Relaxed structures: Hg2Zn5Se2Te5

One point defect at a time was put into Hg2Zn5Se2Te5: Hg vacancy (next to 1 Se and 3 Te); Hg interstitial. The perfect cell has 28 atoms. Its lattice was held, and the atoms relaxed.

Hg2Zn5Se2Te5 (P1), relaxed in r2SCAN:
28
Lattice="-7.1736 2.1573 -0.0202 0 8.629 0 1.2679 -4.3145 -12.8951" pbc="T T T"
Te -1.325 -0.001 -12.391
Te -1.325 4.314 -12.391
Zn -4.004 0.001 -12.33
Zn -4.004 4.315 -12.33
Te -4.674 2.158 -10.958
Te -4.674 6.473 -10.958
Zn -0.009 -0.001 -10.09
Zn -0.009 4.313 -10.09
Te -0.503 -2.158 -8.645
Te -0.503 2.156 -8.645
Hg -3.307 2.16 -8.531
Hg -3.307 6.474 -8.531
Te -4.028 0.002 -6.881
Te -4.028 4.317 -6.881
Zn -6.562 4.315 -6.224
Zn -6.562 8.629 -6.224
Se 0.119 0 -4.982
Se 0.119 4.315 -4.982
Hg -2.527 -0.002 -4.537
Hg -2.527 4.312 -4.537
Te -3.36 2.156 -2.959
Te -3.36 6.47 -2.959
Zn -6.017 2.158 -2.75
Zn -6.017 6.472 -2.75
Se -6.599 4.315 -1.539
Se -6.599 8.63 -1.539
Zn -1.813 2.156 -0.824
Zn -1.813 6.471 -0.824

Hg2Zn5Se2Te5 (P1), relaxed in PBEsol:
28
Lattice="-7.1112 2.1421 -0.0177 0 8.5686 0 1.2609 -4.2843 -12.7933" pbc="T T T"
Te -1.309 -0.001 -12.294
Te -1.309 4.283 -12.294
Zn -3.963 0.001 -12.231
Zn -3.963 4.285 -12.231
Te -4.627 2.144 -10.869
Te -4.627 6.428 -10.869
Zn -0.005 -0.002 -10.01
Zn -0.005 4.282 -10.01
Te -0.496 -2.144 -8.579
Te -0.496 2.141 -8.579
Hg -3.276 2.144 -8.455
Hg -3.276 6.429 -8.455
Te -3.992 0.002 -6.827
Te -3.992 4.286 -6.827
Zn 0.599 2.142 -6.156
Zn 0.599 6.427 -6.156
Se 0.114 0.001 -4.947
Se 0.114 4.285 -4.947
Hg -2.504 -0.002 -4.497
Hg -2.504 4.283 -4.497
Te -3.329 2.141 -2.934
Te -3.329 6.425 -2.934
Zn -5.964 2.143 -2.726
Zn -5.964 6.427 -2.726
Se -6.537 4.285 -1.528
Se -6.537 8.57 -1.528
Zn -1.792 2.14 -0.813
Zn -1.792 6.425 -0.813

Hg2Zn5Se2Te5 (P1), relaxed in r2SCAN+D3(BJ)-ATM:
28
Lattice="-7.1399 2.147 -0.0227 0 8.5881 0 1.2572 -4.2941 -12.8345" pbc="T T T"
Zn -3.988 0.001 -12.281
Te -1.324 -0.001 -12.328
Zn -3.988 4.295 -12.281
Te -1.324 4.293 -12.328
Te -4.66 2.148 -10.916
Te -4.66 6.442 -10.916
Zn -0.014 -0.001 -10.038
Zn -0.014 4.293 -10.038
Te -0.502 -2.148 -8.599
Te -0.502 2.146 -8.599
Hg -3.296 2.15 -8.502
Hg -3.296 6.444 -8.502
Te -4.011 0.003 -6.852
Te -4.011 4.297 -6.852
Zn 0.605 2.147 -6.17
Zn 0.605 6.441 -6.17
Se 0.12 0 -4.958
Se 0.12 4.294 -4.958
Hg -2.515 -0.002 -4.518
Hg -2.515 4.292 -4.518
Te -3.346 2.146 -2.942
Te -3.346 6.44 -2.942
Zn -5.99 2.147 -2.738
Zn -5.99 6.441 -2.738
Se -6.57 4.295 -1.538
Se -6.57 8.589 -1.538
Zn -1.803 2.146 -0.816
Zn -1.803 6.44 -0.816

A neutral Hg vacancy (next to 1 Se and 3 Te) in Hg2Zn5Se2Te5 (P1), 28-atom cell, relaxed in r2SCAN:
27
Lattice="-7.1736 2.1573 -0.0202 0 8.629 0 1.2679 -4.3145 -12.8951" pbc="T T T"
Te -1.316 -0.008 -12.523
Te -1.31 4.326 -12.436
Zn -4.004 -0.005 -12.346
Zn -4.002 4.322 -12.305
Te -4.65 2.144 -10.903
Te -4.65 6.49 -10.88
Zn -0.036 0.008 -10.152
Zn -0.035 4.326 -10.091
Te -0.55 2.151 -8.658
Te -0.516 -2.133 -8.642
Hg -3.392 1.991 -8.38
Hg -3.369 6.635 -8.366
Te -4.044 4.314 -6.845
Te -3.888 0.006 -6.485
Zn -6.525 8.701 -6.186
Zn 0.563 2.091 -6.136
Se 0 -0.008 -4.96
Se 0.073 4.315 -4.99
Hg -2.626 4.309 -4.36
Te -3.289 1.865 -3.184
Te -3.305 6.733 -3.161
Zn -5.944 2.143 -2.858
Zn -5.941 6.476 -2.796
Se -6.54 4.302 -1.578
Se -6.571 8.632 -1.532
Zn -1.815 2.132 -1.002
Zn -1.835 6.502 -0.971

A neutral Hg vacancy (next to 1 Se and 3 Te) in Hg2Zn5Se2Te5 (P1), 28-atom cell, relaxed in PBEsol:
27
Lattice="-7.1112 2.1421 -0.0177 0 8.5686 0 1.2609 -4.2843 -12.7933" pbc="T T T"
Te -1.3 -0.016 -12.454
Te -1.292 4.293 -12.352
Zn -3.965 -0.008 -12.24
Zn -3.961 4.296 -12.187
Te -4.597 2.124 -10.798
Te -4.593 6.452 -10.762
Zn -0.037 0.002 -10.09
Zn -0.028 4.293 -10.014
Te -0.502 -2.118 -8.57
Te -0.548 2.128 -8.595
Hg -3.36 1.977 -8.279
Hg -3.32 6.601 -8.251
Te -4.021 4.287 -6.778
Te -3.825 0.018 -6.35
Zn 0.536 2.069 -6.088
Zn -6.459 8.647 -6.13
Se 0.059 4.288 -4.955
Se -0.06 -0.011 -4.914
Hg -2.606 4.282 -4.328
Te -3.259 1.823 -3.212
Te -3.268 6.723 -3.183
Zn -5.893 2.126 -2.845
Zn -5.88 6.433 -2.778
Se -6.472 4.269 -1.575
Se -6.504 8.573 -1.518
Zn -1.795 2.104 -1.022
Zn -1.82 6.456 -0.984

A neutral Hg vacancy (next to 1 Se and 3 Te) in Hg2Zn5Se2Te5 (P1), 28-atom cell, relaxed in r2SCAN+D3(BJ)-ATM:
27
Lattice="-7.1399 2.147 -0.0227 0 8.5881 0 1.2572 -4.2941 -12.8345" pbc="T T T"
Te -1.312 -0.012 -12.479
Te -1.304 4.304 -12.381
Zn -3.987 -0.007 -12.292
Zn -3.982 4.305 -12.245
Te -4.63 2.132 -10.856
Te -4.626 6.463 -10.822
Zn -0.042 0.005 -10.111
Zn -0.035 4.304 -10.041
Te -0.51 -2.123 -8.597
Te -0.554 2.137 -8.618
Hg -3.388 1.977 -8.336
Hg -3.352 6.613 -8.31
Te -4.035 4.294 -6.808
Te -3.861 0.014 -6.416
Zn -6.498 8.661 -6.153
Zn 0.543 2.078 -6.107
Se 0.064 4.296 -4.968
Se -0.034 -0.009 -4.932
Hg -2.622 4.29 -4.335
Te -3.273 1.844 -3.19
Te -3.283 6.72 -3.166
Zn -5.92 2.132 -2.853
Zn -5.909 6.447 -2.79
Se -6.502 4.281 -1.582
Se -6.535 8.592 -1.529
Zn -1.8 2.114 -1.009
Zn -1.824 6.471 -0.975

A neutral Hg interstitial in Hg2Zn5Se2Te5 (P1), 28-atom cell, relaxed in r2SCAN (doubtful: the result may have an error that comes from the set-up or the analysis):
29
Lattice="-7.1736 2.1573 -0.0202 0 8.629 0 1.2679 -4.3145 -12.8951" pbc="T T T"
Te -1.372 0.051 -12.504
Zn -4.036 4.291 -12.501
Te -1.38 4.269 -12.528
Zn -4.023 0.048 -12.352
Te -4.76 6.438 -11.161
Te -4.672 2.205 -11.032
Zn -0.022 0.044 -10.265
Zn -0.077 4.188 -10.256
Te -0.403 -2.195 -8.996
Hg -3.174 6.114 -8.976
Te -0.506 2.114 -8.693
Hg -3.292 2.018 -8.607
Te -4.298 -0.084 -7.066
Te -4.038 4.218 -7
Zn -6.523 4.354 -6.224
Hg -2.028 6.598 -6.218
Zn 0.499 6.617 -6.034
Se 0.155 4.25 -4.958
Se 0.043 0.226 -4.898
Hg -2.866 0.23 -4.629
Hg -2.517 4.221 -4.53
Te -3.444 6.496 -3.046
Te -3.459 2.228 -2.887
Zn -6.116 2.255 -2.737
Zn -6.045 6.421 -2.747
Se -6.651 8.638 -1.661
Se -6.66 4.348 -1.496
Zn -1.851 6.475 -0.989
Zn -1.837 2.161 -0.795

A neutral Hg interstitial in Hg2Zn5Se2Te5 (P1), 28-atom cell, relaxed in PBEsol (doubtful: the result may have an error that comes from the set-up or the analysis):
29
Lattice="-7.1112 2.1421 -0.0177 0 8.5686 0 1.2609 -4.2843 -12.7933" pbc="T T T"
Te -1.354 0.04 -12.389
Te -1.365 4.246 -12.41
Zn -3.996 4.277 -12.386
Zn -3.988 0.021 -12.289
Te -4.64 2.174 -10.985
Te -4.718 6.406 -11.05
Zn -0.011 0.058 -10.159
Zn -0.079 4.203 -10.148
Te -0.454 -2.144 -8.873
Hg -3.275 6.356 -8.751
Hg -3.234 2.079 -8.621
Te -0.475 2.122 -8.623
Te -4.16 0.014 -6.98
Te -4.009 4.199 -6.977
Zn -6.46 4.304 -6.168
Zn 0.485 6.474 -6.186
Hg -2.057 6.461 -6.058
Se 0.081 0.142 -4.94
Se 0.143 4.204 -4.95
Hg -2.669 0.189 -4.518
Hg -2.531 4.106 -4.5
Te -3.416 6.414 -3.009
Zn -6.083 2.199 -2.751
Te -3.438 2.164 -2.842
Zn -6.001 6.39 -2.742
Se -6.599 8.574 -1.639
Se -6.6 4.297 -1.531
Zn -1.842 6.425 -0.956
Zn -1.804 2.144 -0.777

A neutral Hg interstitial in Hg2Zn5Se2Te5 (P1), 28-atom cell, relaxed in r2SCAN+D3(BJ)-ATM (doubtful: the result may have an error that comes from the set-up or the analysis):
29
Lattice="-7.1399 2.147 -0.0227 0 8.5881 0 1.2572 -4.2941 -12.8345" pbc="T T T"
Te -1.377 4.249 -12.461
Zn -4.019 4.277 -12.453
Te -1.372 0.055 -12.442
Zn -4.009 0.05 -12.299
Te -4.745 6.41 -11.114
Te -4.657 2.201 -10.99
Zn -0.026 0.05 -10.212
Zn -0.08 4.167 -10.198
Te -0.399 -2.179 -8.946
Hg -3.163 6.09 -8.936
Hg -3.277 2 -8.583
Te -0.503 2.105 -8.641
Te -4.283 -0.092 -7.047
Te -4.018 4.186 -6.969
Zn -6.49 4.338 -6.196
Hg -2.029 6.55 -6.184
Zn 0.491 6.585 -6.009
Se 0.038 0.225 -4.88
Se 0.158 4.233 -4.935
Hg -2.848 0.239 -4.625
Hg -2.506 4.188 -4.5
Te -3.426 6.471 -3.034
Te -3.45 2.209 -2.863
Zn -6.095 2.242 -2.727
Zn -6.014 6.391 -2.735
Se -6.622 8.597 -1.663
Se -6.632 4.328 -1.496
Zn -1.843 6.447 -0.985
Zn -1.828 2.152 -0.782
